Relaxed structures: HfTiSi4

In HfTiSi4, every Hf atom was replaced by V, Zr, Nb or Ta. Each began in the structure of HfTiSi4, and the atoms and the lattice relaxed within its symmetry.

VTiSi4 (Amm2), relaxed in PBEsol (GPAW):
{"group": "Amm2", "cell": {"a": 3.557, "b": 3.463, "c": 13.043}, "sites": [["Si", "2a", 0, 0, 0.4408], ["Si", "2a", 0, 0, 0.7485], ["Si", "2b", 0.5, 0, 0.2464], ["Si", "2b", 0.5, 0, 0.5636], ["Ti", "2b", 0.5, 0, 0.897], ["V", "2a", 0, 0, 0.1037]]}

NbTiSi4 (Amm2), held on the lattice of HfTiSi4, relaxed in PBEsol (GPAW):
{"group": "Amm2", "cell": {"a": 3.602, "b": 3.588, "c": 13.926}, "sites": [["Nb", "2a", 0, 0, 0.8928], ["Si", "2a", 0, 0, 0.2466], ["Si", "2a", 0, 0, 0.5631], ["Si", "2b", 0.5, 0, 0.4456], ["Si", "2b", 0.5, 0, 0.747], ["Ti", "2b", 0.5, 0, 0.1048]]}
